Crystal record: Se3S5 (P1)

Se3S5 was built from Se (C2/c) by replacing 62.5% of the Se by S in an ordered pattern.

We optimised the atoms and lattice with plane-wave rev-vdW-DF2 in VASP. We then ran the hybrid HSE06+D3(BJ) (VASP) on the result. For comparison we relaxed it with r2SCAN+D3(BJ) (VASP).

Computing times, on virtual CPUs of a shared Intel Xeon server
Method | k-points | One run
rev-vdW-DF2 (VASP) | 5×4×4 | not given
r2SCAN+D3(BJ) (VASP) | 5×4×4 | not given
TASK (GPAW) | 5×4×4 | 3.6 min on 2 CPUs
revM11 (VASP) | 3×2×2 | not given
HSE06+D3(BJ) (VASP) | 3×3×3 | not given
One run is the wall time to compute the 8-atom cell from scratch, at fixed geometry with those k-points, plus any analysis of its bands, orbitals and charges, which differs between methods. Semilocal runs correct the energies, forces and stresses of HSE06+D3(BJ) (VASP) for a coarse k-mesh, and a single run's time leaves them out.

The formation energy's elemental references include the S8 molecule. The HSE06+D3(BJ) k-mesh is coarse, which can put its gap about 0.1 eV off.

The crystal is triclinic (P1). Its primitive cell in POSCAR format:
Se3S5
1.0
5.4531 -0.0126 0.0598
-0.7819 -3.866 -4.878
-0.801 3.8632 -4.873
S Se
5 3
Direct
0.7933 0.4334 0.7334
0.7103 0.0754 0.7705
0.2222 0.5528 0.2779
0.9467 0.0152 0.3031
0.5356 0.4748 0.1988
0.2938 0.944 0.2196
0.4503 0.5209 0.8083
0.0478 0.9836 0.6885

Band gap (eV): rev-vdW-DF2 gives 0.66, HSE06+D3(BJ) gives 1.59, r2SCAN+D3(BJ) gives 1.26
Formation energy (eV/atom): rev-vdW-DF2 gives 0.027, r2SCAN+D3(BJ) gives 0.027
Volume per atom (Å³): rev-vdW-DF2 gives 25.64, r2SCAN+D3(BJ) gives 26.29
Bulk modulus (GPa): rev-vdW-DF2 gives 15, r2SCAN+D3(BJ) gives 14

In rev-vdW-DF2 the gap is indirect; the valence edge is mainly S p and Se p; the conduction edge is mainly S p and Se p. revM11 typically makes a semiconductor's gap 4.3 eV too wide. The hybrid revM11 in the program VASP disagrees on the band gap, giving 6.60 eV. PBEsol+D3(BJ) in the program GPAW disagrees on the volume per atom, giving 22.52 Å³. The machine-learned potential SevenNet-0+D3(BJ) has no result, as it relaxes the crystal to another structure.

At 0 K, rev-vdW-DF2 finds no imaginary vibration at the zone centre. In rev-vdW-DF2 it is unstable against its elements.